Relaxed structures: Ti5TaC4

In Ti5TaC4, every Ti atom was replaced by Zr or Hf. Each began in the structure of Ti5TaC4, and the atoms and the lattice relaxed within its symmetry.

Ti5TaC4 (P3m1), spin-polarized, unstable to distortion according to a learned potential, relaxed in r2SCAN+rVV10 (VASP):
{"group": "P3m1", "cell": {"a": 3.079, "c": 15.09}, "sites": [["C", "1b", "1/3", "2/3", 0.0874], ["C", "1b", "1/3", "2/3", 0.4142], ["C", "1c", "2/3", "1/3", 0.5856], ["C", "1c", "2/3", "1/3", 0.9165], ["Ta", "1b", "1/3", "2/3", 0.8383], ["Ti", "1a", 0, 0, 0.0004], ["Ti", "1a", 0, 0, 0.4998], ["Ti", "1b", "1/3", "2/3", 0.6567], ["Ti", "1c", "2/3", "1/3", 0.1573], ["Ti", "1c", "2/3", "1/3", 0.3437]]}

Zr5TaC4 (P3m1), unstable to distortion according to a learned potential, relaxed in r2SCAN+rVV10 (VASP):
{"group": "P3m1", "cell": {"a": 3.295, "c": 16.325}, "sites": [["C", "1b", "1/3", "2/3", 0.0822], ["C", "1b", "1/3", "2/3", 0.4166], ["C", "1c", "2/3", "1/3", 0.5905], ["C", "1c", "2/3", "1/3", 0.9063], ["Ta", "1b", "1/3", "2/3", 0.8437], ["Zr", "1a", 0, 0, 0.503], ["Zr", "1a", 0, 0, 0.9965], ["Zr", "1b", "1/3", "2/3", 0.6625], ["Zr", "1c", "2/3", "1/3", 0.1544], ["Zr", "1c", "2/3", "1/3", 0.3442]]}

Hf5TaC4 (P3m1), held on the lattice of Ti5TaC4, relaxed in PBE (VASP):
{"group": "P3m1", "cell": {"a": 3.087, "c": 15.204}, "sites": [["C", "1b", "1/3", "2/3", 0.0864], ["C", "1b", "1/3", "2/3", 0.4132], ["C", "1c", "2/3", "1/3", 0.5888], ["C", "1c", "2/3", "1/3", 0.9101], ["Hf", "1a", 0, 0, 0.5007], ["Hf", "1a", 0, 0, 0.9986], ["Hf", "1b", "1/3", "2/3", 0.6656], ["Hf", "1c", "2/3", "1/3", 0.1637], ["Hf", "1c", "2/3", "1/3", 0.3362], ["Ta", "1b", "1/3", "2/3", 0.8367]]}
